Relaxed structures: Cu2HgSiS4

In Cu2HgSiS4, one Hg atom in 4 was replaced by Sb, Tl or Bi. All runs used one cell of 32 atoms, in which the atoms and the lattice relaxed.

Sb substituting for Hg in Cu2HgSiS4 (Pmn21), 1 in 4, spin-polarized, relaxed in r2SCAN:
32
Lattice="0 -6.3922 6.3295 0 6.3044 6.2387 -7.8152 -0.0439 6.2841" pbc="T T T"
S 0 2.016 2.155
Cu -1.908 1.136 3.148
Hg 0 -2.364 3.171
S -3.921 -1.866 5.272
S -1.715 0.975 5.438
S 0 -2.279 5.735
S 0 3.988 5.822
Cu -1.963 -1.171 6.232
Si 0 -4.351 6.285
Cu -5.896 -1.205 6.303
Si 0 1.952 6.307
Hg -3.857 2.14 6.329
S 0 1.549 8.442
S -2.474 -1.027 8.481
S -5.756 -1.099 8.624
S -2.06 5.249 8.579
S -3.927 -4.185 8.928
S -3.888 2.163 8.883
Sb 0 -1.843 9.067
Si -4.035 -2.097 9.426
Cu -5.908 1.092 9.432
Si -3.78 4.251 9.381
Cu -1.977 1.004 9.5
S -3.894 -1.91 11.557
S -6.1 0.931 11.722
S -6.085 -5.425 11.825
S -1.73 0.923 11.779
Cu -5.852 -1.215 12.516
Cu -1.919 -1.249 12.588
Hg -3.958 2.096 12.613
S -5.342 -1.071 14.765
Cu -5.838 0.96 15.784

Sb substituting for Hg in Cu2HgSiS4 (Pmn21), 1 in 4, spin-polarized, relaxed in PBEsol:
32
Lattice="0 -6.3338 6.2529 0 6.2504 6.1669 -7.7585 -0.0417 6.2099" pbc="T T T"
S 0 2.021 2.187
Cu -1.889 1.111 3.092
Hg 0 -2.38 3.161
S -3.892 -1.833 5.24
S -1.728 0.951 5.356
S 0 3.964 5.626
S 0 -2.226 5.695
Si 0 -4.306 6.244
Cu -5.874 -1.208 6.215
Cu -1.945 -1.157 6.181
Si 0 1.923 6.198
Hg -3.84 2.126 6.25
S 0 1.5 8.34
S -2.474 -0.981 8.381
S -5.749 -1.091 8.499
S -2.01 5.201 8.456
S -3.896 -4.177 8.827
S -3.863 2.115 8.784
Sb 0 -1.722 8.96
Si -4.024 -2.086 9.318
Cu -5.869 1.069 9.302
Si -3.735 4.206 9.275
Cu -1.955 1.01 9.402
S -3.867 -1.875 11.45
S -6.03 0.909 11.566
S -6.031 -5.385 11.694
S -1.728 0.907 11.651
Cu -5.813 -1.199 12.391
Cu -1.885 -1.249 12.425
Hg -3.919 2.084 12.46
S -5.284 -1.023 14.59
Cu -5.804 0.969 15.612

Tl substituting for Hg in Cu2HgSiS4 (Pmn21), 1 in 4, spin-polarized, relaxed in r2SCAN:
32
Lattice="0 -6.4417 6.3014 0 6.4096 6.2682 -7.7306 -0.016 6.2848" pbc="T T T"
S 0 1.741 2.081
Cu -1.928 1.127 3.145
Hg 0 -2.296 3.209
S -3.876 -1.866 5.247
S -1.705 1.028 5.438
S 0 -2.327 5.774
S 0 4.105 5.908
Cu -1.932 -1.14 6.246
Si 0 -4.433 6.272
Cu -5.797 -1.15 6.305
Si 0 2.013 6.312
Hg -3.861 2.205 6.309
S 0 1.728 8.444
S -2.337 -0.949 8.486
S -5.643 -1.07 8.614
S -2.087 5.355 8.598
S -3.844 -4.146 8.877
S -3.887 2.28 8.861
Si -3.911 -2.054 9.388
Tl 0 -2.123 9.444
Cu -5.803 1.111 9.43
Cu -1.982 1.118 9.443
Si -3.82 4.372 9.371
S -3.855 -1.882 11.531
S -6.008 -5.444 11.732
S -6.025 1.012 11.722
S -1.723 0.982 11.715
Cu -5.799 -1.157 12.531
Cu -1.934 -1.166 12.59
Hg -3.87 2.189 12.594
S -5.394 -0.965 14.77
Cu -5.749 1.102 15.728

Tl substituting for Hg in Cu2HgSiS4 (Pmn21), 1 in 4, spin-polarized, relaxed in PBEsol (doubtful):
32
Lattice="0 -6.3955 6.2424 0 6.3655 6.2115 -7.6606 -0.015 6.2269" pbc="T T T"
S 0 1.714 2.087
Cu -1.917 1.115 3.12
Hg 0 -2.278 3.163
S -3.837 -1.847 5.226
S -1.709 1.008 5.383
S 0 -2.285 5.711
S 0 4.102 5.831
Si 0 -4.396 6.213
Cu -5.744 -1.138 6.244
Cu -1.907 -1.128 6.19
Si 0 2.005 6.249
Hg -3.827 2.2 6.25
S -2.302 -0.93 8.406
S 0 1.716 8.388
S -5.6 -1.044 8.523
S -2.06 5.337 8.508
S -3.812 -4.144 8.794
S -3.848 2.237 8.778
Tl 0 -2.121 9.333
Si -3.876 -2.046 9.304
Cu -5.743 1.1 9.347
Si -3.785 4.334 9.289
Cu -1.958 1.109 9.361
S -3.823 -1.862 11.453
S -5.935 -5.416 11.621
S -5.952 0.994 11.609
S -1.726 0.965 11.606
Cu -5.754 -1.143 12.417
Cu -1.916 -1.153 12.471
Hg -3.834 2.185 12.477
S -5.359 -0.945 14.633
Cu -5.702 1.094 15.588

Bi substituting for Hg in Cu2HgSiS4 (Pmn21), 1 in 4, relaxed in r2SCAN:
32
Lattice="0 -6.3913 6.2959 0 6.3385 6.2415 -7.841 -0.0264 6.2687" pbc="T T T"
S 0 1.89 2.177
Cu -1.947 1.098 3.121
Hg 0 -2.417 3.296
S -3.944 -1.843 5.248
S -1.733 0.994 5.405
S 0 4.008 5.718
S 0 -2.245 5.897
Cu -2.009 -1.129 6.223
Si 0 1.948 6.249
Si 0 -4.365 6.298
Cu -5.936 -1.193 6.279
Hg -3.882 2.165 6.305
S 0 1.529 8.371
S -2.504 -0.936 8.466
S -5.785 -1.108 8.584
S -2.056 5.257 8.557
S -3.924 -4.149 8.891
S -3.917 2.216 8.863
Bi 0 -1.862 9.051
Si -4.047 -2.059 9.385
Cu -5.894 1.072 9.39
Si -3.794 4.306 9.357
Cu -1.981 1.108 9.476
S -3.897 -1.869 11.516
S -6.108 0.967 11.673
S -1.724 0.97 11.746
S -6.117 -5.394 11.773
Cu -5.832 -1.156 12.492
Cu -1.905 -1.219 12.548
Hg -3.959 2.139 12.574
S -5.337 -0.963 14.735
Cu -5.86 1.082 15.745

Bi substituting for Hg in Cu2HgSiS4 (Pmn21), 1 in 4, relaxed in PBEsol:
32
Lattice="0 -6.3321 6.2318 0 6.2881 6.1863 -7.7675 -0.022 6.2091" pbc="T T T"
S 0 1.938 2.195
Cu -1.908 1.084 3.083
Hg 0 -2.426 3.214
S -3.896 -1.819 5.228
S -1.738 0.969 5.346
S 0 3.995 5.609
S 0 -2.215 5.761
Cu -5.882 -1.194 6.209
Cu -1.957 -1.131 6.184
Si 0 1.932 6.172
Si 0 -4.32 6.25
Hg -3.847 2.156 6.255
S 0 1.49 8.314
S -2.522 -0.884 8.37
S -5.77 -1.092 8.49
S -1.997 5.218 8.467
S -3.885 -4.141 8.812
S -3.883 2.169 8.79
Bi 0 -1.698 8.957
Si -4.027 -2.049 9.303
Cu -5.859 1.062 9.292
Si -3.741 4.261 9.28
Cu -1.959 1.097 9.413
S -3.871 -1.841 11.437
S -6.029 0.947 11.555
S -6.038 -5.361 11.674
S -1.729 0.949 11.651
Cu -5.81 -1.153 12.393
Cu -1.886 -1.216 12.418
Hg -3.921 2.134 12.464
S -5.246 -0.906 14.579
Cu -5.809 1.075 15.622
